Relaxed structures: Mo3TlTe3

In Mo3TlTe3, one Tl atom in 4 was replaced by Zn, Cd or In. All runs used one cell of 28 atoms, in which the atoms and the lattice relaxed.

Zn substituting for Tl in Mo3TlTe3 (P63/m), 1 in 4, relaxed in PBEsol (GPAW):
{"group": "P-6", "cell": {"a": 9.328, "c": 9.142}, "sites": [["Mo", "3j", 0.176, 0.1456, 0], ["Mo", "3k", 0.1764, 0.1457, 0.5], ["Mo", "6l", 0.0317, 0.1768, 0.2503], ["Te", "3j", 0.0606, 0.3707, 0], ["Te", "3k", 0.066, 0.3735, 0.5], ["Te", "6l", 0.3744, 0.3052, 0.248], ["Tl", "1f", "2/3", "1/3", 0.5], ["Tl", "2h", "1/3", "2/3", 0.2463], ["Zn", "1e", "2/3", "1/3", 0]]}

Cd substituting for Tl in Mo3TlTe3 (P63/m), 1 in 4, relaxed in PBEsol (GPAW):
{"group": "P-6", "cell": {"a": 9.367, "c": 9.14}, "sites": [["Cd", "1f", "2/3", "1/3", 0.5], ["Mo", "3j", 0.1752, 0.0295, 0], ["Mo", "3k", 0.1749, 0.0296, 0.5], ["Mo", "6l", 0.0305, 0.8547, 0.2497], ["Te", "3j", 0.0638, 0.6922, 0], ["Te", "3k", 0.0595, 0.6903, 0.5], ["Te", "6l", 0.3721, 0.0666, 0.2514], ["Tl", "1e", "2/3", "1/3", 0], ["Tl", "2h", "1/3", "2/3", 0.253]]}

In substituting for Tl in Mo3TlTe3 (P63/m), 1 in 4, relaxed in PBEsol (GPAW):
{"group": "P-6", "cell": {"a": 9.378, "c": 9.116}, "sites": [["In", "1e", "2/3", "1/3", 0], ["Mo", "3j", 0.1746, 0.1464, 0], ["Mo", "3k", 0.175, 0.1462, 0.5], ["Mo", "6l", 0.0287, 0.175, 0.25], ["Te", "3j", 0.0593, 0.37, 0], ["Te", "3k", 0.0623, 0.3708, 0.5], ["Te", "6l", 0.3713, 0.3086, 0.2494], ["Tl", "1f", "2/3", "1/3", 0.5], ["Tl", "2h", "1/3", "2/3", 0.2492]]}
